Crystal record: NaLaPb2O6 (I-42m)

NaLaPb2O6 was derived from NaLaSn2O6 (I-42m; itself made from SrTiO3 by substitution) by replacing Sn by Pb.

How was it computed?
We optimised the atoms and lattice with plane-wave PBEsol in VASP, keeping the symmetry. We then ran the hybrid HSE06@PBE (GPAW) on the result. For comparison we relaxed it with the machine-learned potential MACE-MPA-0 and r2SCAN (VASP).

Computing times, on virtual CPUs of a shared server
Method | k-points | One run
PBEsol (VASP) | 6×6×6 | not given
r2SCAN (VASP) | 6×6×6 | not given
HSE06@PBE (GPAW) | 4×4×4 | 8.9 min on 6 CPUs
MACE-MPA-0 | n/a | under 1 s on 1 CPU
One run is the wall time to compute the 10-atom cell from scratch, at fixed geometry with those k-points, plus any analysis of its bands, orbitals and charges, which differs between methods.

A machine-learned potential finds that this structure, once disturbed, distorts and gains at least 76 meV per atom. Spin-orbit coupling is left out of the properties listed below, though the crystal holds Pb.

What does the calculation predict?
Property | Method and value
Band gap (eV) | PBEsol gives 0.15, HSE06@PBE gives 0.81, r2SCAN gives 0.37
Formation energy (eV/atom) | PBEsol gives −1.642, MACE-MPA-0 gives −1.709, r2SCAN gives −1.779
Volume per atom (Å³) | PBEsol gives 14.42, MACE-MPA-0 gives 14.95, r2SCAN gives 14.47
Harmonic-mean electron mass (m_e) | r2SCAN gives 0.198
Harmonic-mean hole mass (m_e) | r2SCAN gives 0.74

The PBEsol gap is so narrow that the bands may be crossed or inverted.

What is known of its stability?
At 0 K, MACE-MPA-0 finds it unstable, with imaginary vibration at the zone centre (down to 161i cm⁻¹).

Where are the atoms?
The crystal is tetragonal, I-42m (No. 121), with a = 5.792 Å, c = 8.596 Å. Its sites are O 8i (0.331, 0.331, 0.269), 4c (0, 1/2, 0); Na 2b (0, 0, 1/2); Pb 4d (0, 1/2, 1/4); La 2a (0, 0, 0). Na has 8 O at 2.69 to 2.90 Å; La has 8 O at 2.42 to 2.90 Å; Pb has 6 O at 2.15 to 2.16 Å.